Relaxed structures: VN

In VN, one V atom in 18 was replaced by Al or Mn. All runs used one cell of 36 atoms, in which the atoms and the lattice relaxed.

Al substituting for V in VN (P63/mmc), 1 in 18, relaxed in PBE (Quantum ESPRESSO):
{"group": "R-3m", "cell": {"a": 8.306, "c": 15.758}, "sites": [["Al", "3a", 0, 0, 0], ["N", "18h", 0.1105, 0.5552, 0.586], ["N", "18h", 0.1105, 0.2211, 0.2486], ["N", "18h", 0.1107, 0.2213, 0.5831], ["V", "3b", 0, 0, 0.5], ["V", "6c", 0, 0, 0.1643], ["V", "6c", 0, 0, 0.3329], ["V", "18f", 0, 0.343, 0], ["V", "18g", 0, 0.3364, 0.5]]}

Mn substituting for V in VN (P63/mmc), 1 in 18, relaxed in PBE (Quantum ESPRESSO) (doubtful):
{"group": "R-3m", "cell": {"a": 8.248, "c": 15.827}, "sites": [["Mn", "3a", 0, 0, 0], ["N", "18h", 0.1108, 0.2216, 0.917], ["N", "18h", 0.111, 0.5555, 0.9167], ["N", "18h", 0.111, 0.2221, 0.5834], ["V", "3b", 0, 0, 0.5], ["V", "6c", 0, 0, 0.1657], ["V", "6c", 0, 0, 0.3337], ["V", "18f", 0, 0.3322, 0], ["V", "18g", 0, 0.3344, 0.5]]}
